Relaxed structures: Au4In

In Au4In, every Au atom was replaced by Ni or Pd. Each began in the structure of Au4In, and the atoms and the lattice relaxed within its symmetry.

Au4In (Imma), relaxed in PBEsol:
{"group": "Imma", "cell": {"a": 4.307, "b": 5.669, "c": 14.755}, "sites": [["Au", "4a", 0, 0, 0], ["Au", "4e", 0, 0.25, 0.5962], ["Au", "8h", 0, 0.0059, 0.8088], ["In", "4e", 0, 0.25, 0.3895]]}

Au4In (Imma), relaxed in r2SCAN+rVV10:
{"group": "Imma", "cell": {"a": 4.301, "b": 5.687, "c": 14.879}, "sites": [["Au", "4a", 0, 0, 0], ["Au", "4e", 0, 0.25, 0.5948], ["Au", "8h", 0, 0.0057, 0.809], ["In", "4e", 0, 0.25, 0.3893]]}

Pd4In (Imma), held on the lattice of Au4In, relaxed in r2SCAN:
{"group": "Imma", "cell": {"a": 4.266, "b": 5.723, "c": 15.213}, "sites": [["In", "4e", 0, 0.25, 0.6013], ["Pd", "4a", 0, 0, 0], ["Pd", "4e", 0, 0.25, 0.4021], ["Pd", "8h", 0, 0.0017, 0.1895]]}

Pd4In (Imma), held on the lattice of Au4In, relaxed in PBEsol:
{"group": "Imma", "cell": {"a": 4.308, "b": 5.669, "c": 14.754}, "sites": [["In", "4e", 0, 0.25, 0.6026], ["Pd", "4a", 0, 0, 0], ["Pd", "4e", 0, 0.25, 0.3969], ["Pd", "8h", 0, 0.0042, 0.192]]}

Pd4In (Imma), held on the lattice of Au4In, relaxed in r2SCAN+rVV10:
{"group": "Imma", "cell": {"a": 4.303, "b": 5.687, "c": 14.872}, "sites": [["In", "4e", 0, 0.25, 0.6023], ["Pd", "4a", 0, 0, 0], ["Pd", "4e", 0, 0.25, 0.4], ["Pd", "8h", 0, 0.0024, 0.1912]]}
